Relaxed structures: BaIn

Films of BaIn with (010) faces were cut to different thicknesses. Each has the bulk's composition, and bare surfaces. The in-plane lattice was held at the bulk's, and all atoms relaxed.

The (010) surface of BaIn (Cmcm), 6.2 Å film, relaxed in r2SCAN (VASP):
8
Lattice="5.5673 0 0 0 8.2499 0 0 0 17.4873" pbc="T T F"
Ba 4.176 0 6.426
Ba 4.176 4.125 7.152
In 1.392 1.601 7.825
In 1.392 6.649 7.825
In 4.176 1.601 9.663
In 4.176 6.649 9.663
Ba 1.392 4.125 10.335
Ba 1.392 0 11.061

The (010) surface of BaIn (Cmcm), 6.2 Å film, relaxed in PBEsol (VASP):
8
Lattice="5.4835 0 0 0 8.0706 0 0 0 17.4873" pbc="T T F"
Ba 4.113 0 6.444
Ba 4.113 4.035 7.165
In 1.371 1.577 7.846
In 1.371 6.494 7.846
In 4.113 1.577 9.641
In 4.113 6.494 9.641
Ba 1.371 4.035 10.322
Ba 1.371 0 11.043

The (010) surface of BaIn (Cmcm), 12.4 Å film, relaxed in r2SCAN (VASP):
16
Lattice="5.5673 0 0 0 8.2499 0 0 0 23.7055" pbc="T T F"
Ba 4.176 0 6.388
Ba 4.176 4.125 7.062
In 1.392 1.595 7.723
In 1.392 6.655 7.723
In 4.176 1.65 9.614
In 4.176 6.6 9.614
Ba 1.392 4.125 10.277
Ba 1.392 0 10.966
Ba 4.176 4.125 12.739
Ba 4.176 0 13.429
In 1.392 2.475 14.091
In 1.392 5.775 14.091
In 4.176 2.53 15.983
In 4.176 5.72 15.983
Ba 1.392 0 16.643
Ba 1.392 4.125 17.318

The (010) surface of BaIn (Cmcm), 12.4 Å film, relaxed in PBEsol (VASP):
16
Lattice="5.4835 0 0 0 8.0706 0 0 0 23.7055" pbc="T T F"
Ba 4.113 0 6.509
Ba 4.113 4.035 7.143
In 1.371 1.577 7.827
In 1.371 6.493 7.827
In 4.113 1.633 9.689
In 4.113 6.437 9.689
Ba 1.371 4.035 10.355
Ba 1.371 0 11.025
Ba 4.113 4.035 12.681
Ba 4.113 0 13.351
In 1.371 2.402 14.017
In 1.371 5.669 14.017
In 4.113 2.458 15.879
In 4.113 5.613 15.879
Ba 1.371 0 16.563
Ba 1.371 4.035 17.196

The (010) surface of BaIn (Cmcm), 18.7 Å film, relaxed in r2SCAN (VASP):
24
Lattice="5.5673 0 0 0 8.2499 0 0 0 29.9237" pbc="T T F"
Ba 4.176 0 6.343
Ba 4.176 4.125 7.001
In 1.392 1.596 7.674
In 1.392 6.654 7.674
In 4.176 1.661 9.569
In 4.176 6.589 9.569
Ba 1.392 4.125 10.216
Ba 1.392 0 10.895
Ba 4.176 4.125 12.68
Ba 4.176 0 13.357
In 1.392 2.495 13.993
In 1.392 5.755 13.993
In 4.176 2.495 15.931
In 4.176 5.755 15.931
Ba 1.392 0 16.567
Ba 1.392 4.125 17.244
Ba 4.176 0 19.029
Ba 4.176 4.125 19.708
In 1.392 1.661 20.355
In 1.392 6.589 20.355
In 4.176 1.596 22.25
In 4.176 6.654 22.25
Ba 1.392 4.125 22.923
Ba 1.392 0 23.581

The (010) surface of BaIn (Cmcm), 18.7 Å film, relaxed in PBEsol (VASP):
24
Lattice="5.4835 0 0 0 8.0706 0 0 0 29.9237" pbc="T T F"
Ba 4.113 0 6.534
Ba 4.113 4.035 7.157
In 1.371 1.579 7.843
In 1.371 6.491 7.843
In 4.113 1.645 9.709
In 4.113 6.425 9.709
Ba 1.371 4.035 10.371
Ba 1.371 0 11.025
Ba 4.113 4.035 12.712
Ba 4.113 0 13.363
In 1.371 2.428 14.007
In 1.371 5.643 14.007
In 4.113 2.428 15.917
In 4.113 5.643 15.917
Ba 1.371 0 16.561
Ba 1.371 4.035 17.212
Ba 4.113 0 18.898
Ba 4.113 4.035 19.553
In 1.371 1.645 20.215
In 1.371 6.425 20.215
In 4.113 1.579 22.08
In 4.113 6.491 22.08
Ba 1.371 4.035 22.766
Ba 1.371 0 23.39
